Crystal record: Ni2OF2 (P42/nmc)

The starting structure is that of Pb2OF2 (P42/nmc), with Pb replaced by Ni.

VASP relaxed the atoms and the lattice in PBE+U, with PBE PAW potentials (O, F, Ni_pv), a 520 eV cutoff, Gaussian smearing of 0.05 eV, U = 6.2 eV on Ni d and 3×3×4 k-points along the computed cell's own vectors. r2SCAN was run once at that geometry, with no U, from the same starting spins. The spins are collinear and spin–orbit coupling is left out, so no moment has an orbital part. An atom's moment is the part within a sphere round it, so the atoms' moments needn't add up to the cell's. In a test, such moments on V to Ni lay typically 0.2 to 0.4 μB from measured ordered moments. In a test, a search of spin orders like the one below ended with antiparallel spins for three in four known antiferromagnets, and with parallel ones for seven in eight ferromagnets.

Computing times, on virtual CPUs of a shared server
Method | k-points | Work | Runs | Total CPU time
PBE+U (VASP) | 3×3×4 | 1 cell of 20 atoms, relaxed | 9 | 5.9 h
r2SCAN (VASP) | 3×3×4 | 1 cell of 20 atoms, fixed geometry | 1 | 74 min
A total includes any relaxation, mostly from another method's geometry, and further runs for band edges, spin states, other properties or references, whose cells and meshes can differ.

A machine-learned potential finds that the relaxed structure, once disturbed, distorts and gains about 67 meV per atom or more. The atoms moved far, or the cell changed much in shape, as it relaxed. So its bonds may not be those of the starting structure. The PBE+U formation energy is against the pure elements, each relaxed by the same method but with no U on Ni. It includes the fitted corrections of Wang et al. (2021) that the Materials Project uses: −0.687 eV for each O, −0.462 eV for each F and −2.541 eV for each Ni. In a test on known compounds, such values lay typically 0.05 eV per atom from measured enthalpies, and over 0.18 in one case of ten. It doesn't show whether the crystal is stable against other compounds.

Property | Method and value
Net spin moment of the 20-atom cell | PBE+U gives 0.00 μB, r2SCAN gives 0.00 μB
Formation energy | PBE+U gives −1.644 eV/atom
Volume | PBE+U gives 17.45 Å³ per atom

In PBE+U the state given has antiparallel spins that cancel, and a gap at the computed k-points. Its spins started with sizes of 3 μB on Ni. The crystal was first relaxed from a start with parallel spins, and two other patterns of signs were then tried at that geometry. The lower lay 43 meV per atom of Ni below the first state, so it was relaxed in its turn and is the one given. The first had parallel spins, with a net moment of 16.00 μB for this cell. An order that wasn't tried may lie lower. The relaxation kept the symmetry of the atoms and their starting spins. Any distortions of under 0.02 Å were then averaged out.

The crystal is tetragonal (P42/nmc). Its 20-atom cell in fractional coordinates:
a, b, c = 7.976, 7.976, 5.485 Å; α, β, γ = 90°, 90°, 90°
O 0 0.5 0.1459
O 0 0.5 0.6459
O 0.5 0 0.3541
O 0.5 0 0.8541
F 0.6818 0.3182 0.5
F 0.1818 0.1818 0
F 0.8182 0.8182 0
F 0.3182 0.6818 0.5
F 0.1818 0.8182 0
F 0.6818 0.6818 0.5
F 0.3182 0.3182 0.5
F 0.8182 0.1818 0
Ni 0.1767 0.5 0.3927
Ni 0.8233 0.5 0.3927
Ni 0 0.3233 0.8927
Ni 0 0.6767 0.8927
Ni 0.5 0.1767 0.6073
Ni 0.3233 0 0.1073
Ni 0.6767 0 0.1073
Ni 0.5 0.8233 0.6073

Spin moments in μB, in the same order of atoms:
PBE+U: −0.04 0.04 −0.04 0.04 0.00 0.00 0.00 0.00 0.00 0.00 0.00 0.00 1.79 1.79 −1.79 −1.79 −1.79 1.79 1.79 −1.79
r2SCAN: −0.07 0.07 −0.07 0.07 0.00 0.00 0.00 0.00 0.00 0.00 0.00 0.00 1.66 1.66 −1.66 −1.66 −1.66 1.66 1.66 −1.66